Relaxed structures: Fe5Pt4Ni

In Fe5Pt4Ni, every Ni atom was replaced by Mn or Co. Each began in the structure of Fe5Pt4Ni, and the atoms and the lattice relaxed within its symmetry.

Fe5Pt4Ni (P4/mmm), spin-polarized, relaxed in r2SCAN:
{"group": "P4/mmm", "cell": {"a": 2.701, "c": 18.386}, "sites": [["Fe", "1a", 0, 0, 0], ["Fe", "2g", 0, 0, 0.2054], ["Fe", "2g", 0, 0, 0.4106], ["Ni", "1d", 0.5, 0.5, 0.5], ["Pt", "2h", 0.5, 0.5, 0.1028], ["Pt", "2h", 0.5, 0.5, 0.3086]]}

Fe5Pt4Ni (P4/mmm), spin-polarized, relaxed in HSEsol:
{"group": "P4/mmm", "cell": {"a": 2.723, "c": 18.011}, "sites": [["Fe", "1a", 0, 0, 0], ["Fe", "2g", 0, 0, 0.2062], ["Fe", "2g", 0, 0, 0.4107], ["Ni", "1d", 0.5, 0.5, 0.5], ["Pt", "2h", 0.5, 0.5, 0.1027], ["Pt", "2h", 0.5, 0.5, 0.3115]]}

Fe5Pt4Mn (P4/mmm), spin-polarized, relaxed in HSE06:
{"group": "P4/mmm", "cell": {"a": 2.759, "c": 18.716}, "sites": [["Fe", "1a", 0, 0, 0], ["Fe", "2g", 0, 0, 0.2], ["Fe", "2g", 0, 0, 0.3969], ["Mn", "1d", 0.5, 0.5, 0.5], ["Pt", "2h", 0.5, 0.5, 0.1], ["Pt", "2h", 0.5, 0.5, 0.3005]]}

Fe5Pt4Co (P4/mmm), spin-polarized, relaxed in PBEsol:
{"group": "P4/mmm", "cell": {"a": 2.688, "c": 17.898}, "sites": [["Co", "1d", 0.5, 0.5, 0.5], ["Fe", "1a", 0, 0, 0], ["Fe", "2g", 0, 0, 0.2077], ["Fe", "2g", 0, 0, 0.4157], ["Pt", "2h", 0.5, 0.5, 0.1043], ["Pt", "2h", 0.5, 0.5, 0.3121]]}

Fe5Pt4Co (P4/mmm), spin-polarized, relaxed in HSEsol:
{"group": "P4/mmm", "cell": {"a": 2.749, "c": 17.612}, "sites": [["Co", "1d", 0.5, 0.5, 0.5], ["Fe", "1a", 0, 0, 0], ["Fe", "2g", 0, 0, 0.2087], ["Fe", "2g", 0, 0, 0.4156], ["Pt", "2h", 0.5, 0.5, 0.1035], ["Pt", "2h", 0.5, 0.5, 0.3159]]}

Fe5Pt4Co (P4/mmm), spin-polarized, relaxed in HSE06:
{"group": "P4/mmm", "cell": {"a": 2.79, "c": 17.707}, "sites": [["Co", "1d", 0.5, 0.5, 0.5], ["Fe", "1a", 0, 0, 0], ["Fe", "2g", 0, 0, 0.209], ["Fe", "2g", 0, 0, 0.4151], ["Pt", "2h", 0.5, 0.5, 0.1031], ["Pt", "2h", 0.5, 0.5, 0.317]]}
